Computed properties of NaSbTe2 (Amm2)

NaSbTe2 was built from NaSbS2 (P-1) by replacing S by Te, then rearranging the Na and Sb atoms into a pattern of space group P1.

Method
VASP relaxed the cell in HSE06, with PBE PAW potentials (Na_pv, Sb_GW, Te_GW), a 370 eV cutoff, Gaussian smearing of 0.02 eV, 25% exact exchange screened at 0.2 1/Å, and energies, forces and stresses corrected to twice the k-points along each axis by r2SCAN's change. A copy was also relaxed with r2SCAN (VASP).

Computing times, on virtual CPUs of a shared Intel Xeon server
Method | k-points | One run
HSE06 (VASP) | 2×2×2 | not given
r2SCAN (VASP) | 3×3×3 | not given
LAK (VASP) | 3×3×3 | not given
TASK (GPAW) | 3×3×3 | 2.5 min on 8 CPUs
Hartree-Fock (VASP) | 2×2×2 | not given
One run is the wall time to compute the 16-atom cell from scratch, at fixed geometry with those k-points, plus any analysis of its bands, orbitals and charges, which differs between methods. Semilocal runs correct the energies, forces and stresses of HSE06 (VASP) for a coarse k-mesh, and a single run's time leaves them out.

Spin-orbit coupling is left out of the properties listed below, though the crystal holds Sb and Te. The HSE06 k-mesh is coarse, which can put its gap about 0.05 eV off.

Structure
data_NaSbTe2
_symmetry_space_group_name_H-M 'Amm2'
_symmetry_Int_Tables_number 38
_cell_length_a 8.961
_cell_length_b 8.942
_cell_length_c 12.565
_cell_angle_alpha 90
_cell_angle_beta 90
_cell_angle_gamma 90
loop_
_atom_site_label
_atom_site_fract_x
_atom_site_fract_y
_atom_site_fract_z
Na1 0.5 0.2446 0.0033
Sb1 0 0.2566 0.0101
Na2 0.2563 0 0.2497
Sb2 0.2596 0 0.7505
Te1 0.2371 0 0.5051
Te2 0.2322 0 0.9908
Te3 0.5 0.2714 0.2526
Te4 0 0.2532 0.2379

Properties
Band gap (eV): HSE06 gives 0.94, r2SCAN gives 0.67
Formation energy (eV/atom): HSE06 gives −0.493, r2SCAN gives −0.533
Volume per atom (Å³): HSE06 gives 31.47, r2SCAN gives 31.79

In HSE06 the conduction edge is mainly Sb p and Te p. Hartree-Fock typically makes a semiconductor's gap 5.9 eV too wide. Hartree-Fock in the program VASP disagrees on the band gap, giving 5.25 eV. PBEsol in the program VASP disagrees on the band gap, giving 0.21 eV.

Experiment
The measured band gap is 0.47 eV (quoted by Dudarev, 2023; on samples of about this composition whose sites are disordered), while HSE06 gives 0.94 eV.

Stability
At 0 K, the machine-learned potential PET-OMat-S finds no imaginary vibration in a supercell of 64 atoms. In HSE06 another ordering, of space group C2/c, lies 15 meV/atom lower.